Relaxed structures: SnO2

In SnO2, one Sn atom in 8 was replaced by Ag or Cd. All runs used one cell of 24 atoms, in which the atoms and the lattice relaxed.

Ag substituting for Sn in SnO2 (Pbcn), 1 in 8, spin-polarized, relaxed in HSE06:
24
Lattice="-4.7521 0 -5.3166 4.6493 0 -5.2241 -4.7007 -5.6987 -0.0463" pbc="T T T"
Sn -2.44 -3.824 -9.246
Sn -0.122 -0.919 -9.228
O -5.924 -5.115 -8.44
O -1.372 -2.252 -8.335
O -3.55 -3.476 -7.529
O 0.994 -0.593 -7.48
Ag -4.765 -4.828 -6.634
Sn -2.441 -1.918 -6.617
O -5.98 -3.476 -5.74
O -1.331 -3.436 -5.715
O -1.122 -0.593 -5.696
O 3.575 -0.625 -5.662
O -8.377 -5.078 -4.954
O -3.462 -2.197 -4.862
O -3.606 -5.115 -4.828
O 1.244 -2.252 -4.841
Sn -2.389 -3.764 -3.976
Sn -0.006 -0.919 -3.948
O -5.802 -5.078 -3.09
O -1.316 -2.197 -3.09
O -3.447 -3.436 -2.237
O 1.049 -0.625 -2.198
Sn -4.714 -4.751 -1.364
Sn -2.336 -1.918 -1.335

Ag substituting for Sn in SnO2 (Pbcn), 1 in 8, spin-polarized, relaxed in r2SCAN:
24
Lattice="-4.7625 0 -5.3284 4.6661 0 -5.2416 -4.7143 -5.7123 -0.0434" pbc="T T T"
Sn -2.442 -3.835 -9.27
Sn -0.116 -0.924 -9.254
O -5.947 -5.139 -8.456
O -1.364 -2.263 -8.353
O -3.558 -3.463 -7.56
O 1.016 -0.596 -7.516
Ag -4.775 -4.832 -6.65
Sn -2.441 -1.919 -6.633
O -5.991 -3.463 -5.739
O -1.328 -3.441 -5.729
O -1.136 -0.596 -5.697
O 3.586 -0.621 -5.679
O -8.397 -5.095 -4.964
O 1.244 -2.263 -4.859
O -3.474 -2.211 -4.877
O -3.602 -5.139 -4.843
Sn -2.393 -3.777 -3.985
Sn -0.004 -0.924 -3.958
O -5.819 -5.095 -3.094
O -1.313 -2.211 -3.094
O -3.459 -3.441 -2.242
O 1.056 -0.621 -2.205
Sn -4.726 -4.76 -1.365
Sn -2.345 -1.919 -1.338

Cd substituting for Sn in SnO2 (Pbcn), 1 in 8, spin-polarized, relaxed in HSE06:
24
Lattice="-4.7416 0 -5.2665 4.7358 0 -5.2616 -4.7387 -5.7629 -0.0025" pbc="T T T"
Sn -2.374 -3.838 -9.213
Sn -0.019 -0.949 -9.25
O -5.883 -5.184 -8.384
O -1.269 -2.243 -8.314
O -3.443 -3.447 -7.546
O 1.118 -0.667 -7.538
Cd -4.742 -4.832 -6.583
Sn -2.38 -1.954 -6.608
O -1.3 -3.509 -5.692
O 3.652 -0.621 -5.703
O -6.042 -3.447 -5.619
O -1.126 -0.667 -5.622
O -8.411 -5.128 -4.854
O -3.445 -2.242 -4.856
O -3.601 -5.184 -4.781
O 1.262 -2.243 -4.846
Sn -2.372 -3.795 -3.949
Sn 0.012 -0.949 -3.91
O -5.809 -5.128 -3.05
O -1.298 -2.242 -3.043
O -3.443 -3.509 -2.207
O 1.082 -0.621 -2.191
Sn -4.739 -4.803 -1.318
Sn -2.363 -1.954 -1.291

Cd substituting for Sn in SnO2 (Pbcn), 1 in 8, spin-polarized, relaxed in PBEsol:
24
Lattice="-4.7442 0 -5.2907 4.7512 0 -5.2973 -4.7477 -5.7846 0.0033" pbc="T T T"
Sn -2.368 -3.847 -9.263
Sn 0.008 -0.957 -9.284
O -5.908 -5.238 -8.413
O -1.243 -2.272 -8.343
O -3.466 -3.417 -7.602
O 1.165 -0.637 -7.6
Cd -4.743 -4.834 -6.614
Sn -2.362 -1.946 -6.628
O -1.293 -3.52 -5.72
O 3.668 -0.616 -5.735
O -6.021 -3.417 -5.626
O -1.157 -0.637 -5.635
O -8.413 -5.154 -4.874
O -3.462 -2.284 -4.886
O 1.252 -2.272 -4.892
O -3.579 -5.238 -4.816
Sn -2.371 -3.839 -3.969
Sn 0.001 -0.957 -3.951
O -5.825 -5.154 -3.057
O -1.28 -2.284 -3.051
O -3.449 -3.52 -2.217
O 1.085 -0.616 -2.209
Sn -4.747 -4.815 -1.32
Sn -2.38 -1.946 -1.31

Cd substituting for Sn in SnO2 (Pbcn), 1 in 8, spin-polarized, relaxed in r2SCAN:
24
Lattice="-4.7474 0 -5.276 4.7519 0 -5.2802 -4.7496 -5.7677 0.0021" pbc="T T T"
Sn 0 -0.952 -9.263
Sn -2.371 -3.843 -9.236
O -5.903 -5.206 -8.399
O -1.258 -2.256 -8.327
O -3.459 -3.424 -7.574
O 1.144 -0.655 -7.57
Cd -4.747 -4.826 -6.596
Sn -2.369 -1.942 -6.612
O -1.298 -3.513 -5.707
O 3.668 -0.619 -5.718
O -6.034 -3.424 -5.618
O -1.139 -0.655 -5.625
O -8.421 -5.135 -4.861
O -3.459 -2.262 -4.87
O 1.264 -2.256 -4.868
O -3.591 -5.206 -4.793
Sn -2.373 -3.812 -3.958
Sn 0.006 -0.952 -3.933
O -5.824 -5.135 -3.05
O -1.287 -2.262 -3.045
O -3.448 -3.513 -2.208
O 1.085 -0.619 -2.201
Sn -4.749 -4.804 -1.317
Sn -2.377 -1.942 -1.303
